TiCrB3 (Cmcm)

TiCrB3 was derived from TiMoB3 (Cmcm; itself made from V2B3 by substitution) by replacing Mo by Cr.

We optimised the atoms and lattice with plane-wave PBEsol in VASP, keeping the symmetry. For comparison we relaxed it with the machine-learned potential SevenNet-0.

Computing times, on virtual CPUs of a shared server
Method | k-points | One run
PBEsol (VASP) | 11×10×10 | 4.1 min on 6 CPUs
SevenNet-0 | n/a | under 1 s on 1 CPU
One run is the wall time to compute the 10-atom cell from scratch, at fixed geometry with those k-points, plus any analysis of its bands, orbitals and charges, which differs between methods.

The density of states is a broadened average over interpolated bands, and can be 20% or more from the value at the Fermi level itself. The spins were started parallel, and another order may lie lower.

The crystal is orthorhombic (Cmcm). Its primitive cell in JSON:
{"lattice_angstrom": [[0.0, 0.0, -2.9809], [-3.097, 0.0, 0.0], [-1.5485, 9.2666, 0.0]], "species": ["B", "B", "B", "B", "B", "B", "Ti", "Ti", "Cr", "Cr"], "fractional": [[0.75, 0.8378, 0.3243], [0.25, 0.1622, 0.6757], [0.75, 0.1141, 0.7718], [0.25, 0.8859, 0.2282], [0.25, 0.9776, 0.0449], [0.75, 0.0224, 0.9551], [0.75, 0.7025, 0.5949], [0.25, 0.2975, 0.4051], [0.75, 0.4315, 0.137], [0.25, 0.5685, 0.863]]}

At 0 K, SevenNet-0 finds no imaginary vibration in a supercell of 40 atoms.

Property | PBEsol | SevenNet-0
Formation energy (eV/atom) | −0.617 | −0.684
Spin moment per atom (μB) | 0.20 | n/a
Volume per atom (Å³) | 8.55 | 8.65
Bulk modulus (GPa) | n/a | 226
Density of states at E_F (states/eV per atom) | 0.48 | n/a

It has no band gap in PBEsol, and the states at the Fermi level are mainly Cr d.